Crystal record: Pd3Au3Sn2 (Amm2)

This crystal was derived from Co3Au3Sn2 (Amm2; itself made from Ni3Sn by substitution) by replacing Co by Pd.

PBEsol: plane-wave DFT (VASP), gave the structure
PET-OMat-S: machine-learned potential, relaxed for itself

Computing times, on virtual CPUs of a shared server
Method | k-points | One run
PBEsol (VASP) | 9×8×8 | 2.2 min on 4 CPUs
r2SCAN+rVV10 (VASP) | 9×8×8 | 6.9 min on 8 CPUs
PET-OMat-S | n/a | under 1 s on 1 CPU
One run is the wall time to compute the 8-atom cell from scratch, at fixed geometry with those k-points, plus any analysis of its bands, orbitals and charges, which differs between methods.

The cell's proportions changed by 31% as it relaxed. The density of states is a broadened average over interpolated bands, and can be 20% or more from the value at the Fermi level itself.

The crystal is orthorhombic (Amm2). Its primitive cell in POSCAR format:
Pd3Au3Sn2
1.0
4.6823 0 0
0 2.9524 4.9134
0 -2.9524 4.9134
Pd Sn Au
3 2 3
Direct
0 0.3429 0.8275
0.5 0.1704 0.1704
0 0.8275 0.3429
0.5 0.6589 0.6589
0 0.3244 0.3244
0.5 0.1613 0.6753
0 0.8393 0.8393
0.5 0.6753 0.1613

Property | PBEsol | PET-OMat-S
Formation energy (eV/atom) | −0.285 | −0.273
Volume per atom (Å³) | 16.98 | 17.90
Density of states at E_F (states/eV per atom) | 0.46 | n/a

It has no band gap in PBEsol. Local-orbital PBEsol in the program SIESTA has no result, as it relaxes the parent to another structure.

At 0 K, PET-OMat-S finds a vibration that is very soft or unstable.